Relaxed structures: Cu3Nb2O8

In Cu3Nb2O8, one Nb atom in 4 was replaced by V or Ge. All runs used one cell of 26 atoms, in which the atoms and the lattice relaxed.

V substituting for Nb in Cu3Nb2O8 (P-1), 1 in 4, spin-polarized, not the ground state, relaxed in PBEsol:
26
Lattice="-2.9796 4.9424 0.0584 -1.3338 -3.4205 5.6923 5.9434 1.5507 5.6538" pbc="T T T"
O -0.674 1.496 0.978
Nb 0.187 2.771 2.01
O -1.365 4.195 2.122
O -1.063 -0.63 3.422
O 1.202 4.327 3.456
O -0.738 2.271 3.668
Nb -2.288 3.66 3.763
Cu 3.253 0.865 4.259
Cu -1.912 0.776 4.367
O 1.519 0.045 4.725
O 2.39 2.441 5.043
O -2.761 2.327 5.169
Cu 5.892 1.529 5.629
Cu 0.826 1.576 5.644
O 4.297 0.727 6.24
O -0.721 0.678 6.266
O 0.146 3.039 6.665
Cu -1.575 2.213 7.11
Cu 3.463 2.276 7.052
Nb 3.898 -0.584 7.681
O 2.349 0.795 7.842
O 0.574 -1.301 7.976
O 2.692 3.727 7.998
O 3.006 -1.084 9.327
V 1.495 0.312 9.41
O 2.226 1.514 10.389

V substituting for Nb in Cu3Nb2O8 (P-1), 1 in 4, spin-polarized, not the ground state, relaxed in r2SCAN:
26
Lattice="-2.9566 4.9616 0.0971 -1.3582 -3.4103 5.7006 5.9319 1.6214 5.6791" pbc="T T T"
O -0.687 1.522 0.985
Nb 0.187 2.78 2.017
O -1.36 4.228 2.167
O -1.06 -0.593 3.436
O 1.234 4.4 3.493
O -0.728 2.294 3.697
Nb -2.267 3.718 3.816
Cu 3.237 0.933 4.286
Cu -1.908 0.814 4.405
O 1.521 0.063 4.741
O 2.384 2.52 5.068
O -2.757 2.359 5.2
Cu 0.816 1.627 5.673
Cu 5.874 1.609 5.654
O -0.73 0.701 6.309
O 4.277 0.795 6.282
O 0.139 3.114 6.726
Cu -1.581 2.252 7.136
Cu 3.449 2.345 7.085
Nb 3.864 -0.541 7.696
O 2.331 0.869 7.9
O 0.534 -1.294 7.999
O 2.678 3.794 8.063
O 2.996 -1.023 9.361
V 1.485 0.403 9.484
O 2.218 1.59 10.461

Ge substituting for Nb in Cu3Nb2O8 (P-1), 1 in 4, spin-polarized, not the ground state, relaxed in PBEsol:
26
Lattice="-3.0142 4.9316 -0.0111 -1.284 -3.4551 5.7402 6.0036 1.4608 5.7043" pbc="T T T"
O -0.628 1.454 0.992
Nb 0.22 2.789 2.022
O -1.353 4.168 2.117
O -1.036 -0.66 3.436
O 1.164 4.228 3.408
O -0.803 2.195 3.634
Nb -2.303 3.612 3.725
Cu -1.935 0.743 4.297
Cu 3.324 0.79 4.297
O 1.559 -0.018 4.772
O 2.426 2.346 5.092
O -2.771 2.259 5.154
Cu 5.951 1.43 5.696
Cu 0.861 1.493 5.662
O -0.68 0.602 6.272
O 4.362 0.649 6.261
O 0.17 2.959 6.631
Cu -1.552 2.141 7.096
Cu 3.524 2.203 7.081
Nb 3.974 -0.653 7.707
O 2.457 0.735 7.879
O 0.648 -1.363 8.027
O 2.73 3.652 7.997
O 3.046 -1.147 9.355
Ge 1.581 0.165 9.467
O 2.388 1.407 10.544

Ge substituting for Nb in Cu3Nb2O8 (P-1), 1 in 4, spin-polarized, not the ground state, relaxed in r2SCAN:
26
Lattice="-3.0077 4.9492 0.0147 -1.295 -3.4459 5.7081 6.0205 1.5141 5.699" pbc="T T T"
O -0.602 1.449 0.969
Nb 0.253 2.793 2.031
O -1.362 4.188 2.112
O -1.029 -0.639 3.426
O 1.199 4.272 3.404
O -0.798 2.218 3.631
Nb -2.288 3.662 3.721
Cu -1.935 0.757 4.33
Cu 3.319 0.831 4.288
O 1.57 -0.021 4.748
O 2.438 2.424 5.073
O -2.788 2.285 5.177
Cu 0.864 1.546 5.643
Cu 5.978 1.489 5.698
O 4.391 0.728 6.244
O -0.677 0.609 6.266
O 0.166 3.044 6.65
Cu 3.516 2.273 7.042
Cu -1.53 2.158 7.06
Nb 3.966 -0.612 7.7
O 2.459 0.8 7.9
O 0.629 -1.39 7.977
O 2.729 3.707 7.988
O 3.069 -1.082 9.349
Ge 1.591 0.248 9.483
O 2.364 1.494 10.56
